Crystal record: TiMoGe2Si2 (C2)

TiMoGe2Si2 was built from TiTaGe2Si2 (C2; itself made from TiSi2 by substitution) by replacing Ta by Mo.

How was it computed?
VASP relaxed the cell in PBE, with PBE PAW potentials (Si, Ti_sv, Ge_d, Mo_sv), a 500 eV cutoff, Gaussian smearing of 0.1 eV. A copy was also relaxed with the machine-learned potential PET-OMAD-S.

Computing times, on virtual CPUs of a shared server
Method | k-points | One run
PBE (VASP) | 10×10×9 | 3.9 min on 2 CPUs
PET-OMAD-S | n/a | under 1 s on 1 CPU
One run is the wall time to compute the 6-atom cell from scratch, at fixed geometry with those k-points, plus any analysis of its bands, orbitals and charges, which differs between methods.

The density of states is a broadened average over interpolated bands, and can be 20% or more from the value at the Fermi level itself.

What does the calculation predict?
Method | Formation energy (eV/atom) | Volume per atom (Å³) | Bulk modulus (GPa) | Density of states at E_F (states/eV per atom)
PBE | −0.340 | 14.82 | n/a | 0.46
PET-OMAD-S | −0.469 | 14.30 | 153 | n/a

It has no band gap in PBE, and the states at the Fermi level are mainly Ti d and Mo d.

What is known of its stability?
At 0 K, PET-OMAD-S finds no imaginary vibration in a supercell of 48 atoms.

Where are the atoms?
The crystal is monoclinic (C2). Its primitive cell in fractional coordinates:
a, b, c = 4.886, 4.886, 4.957 Å; α, β, γ = 103.69°, 103.69°, 121.02°
Si 0.1616 0.8384 0
Si 0.4061 0.5939 0.5
Ti 0.7489 0.2511 0.5
Ge 0.8395 0.1605 0
Ge 0.0958 0.9042 0.5
Mo 0.4981 0.5019 0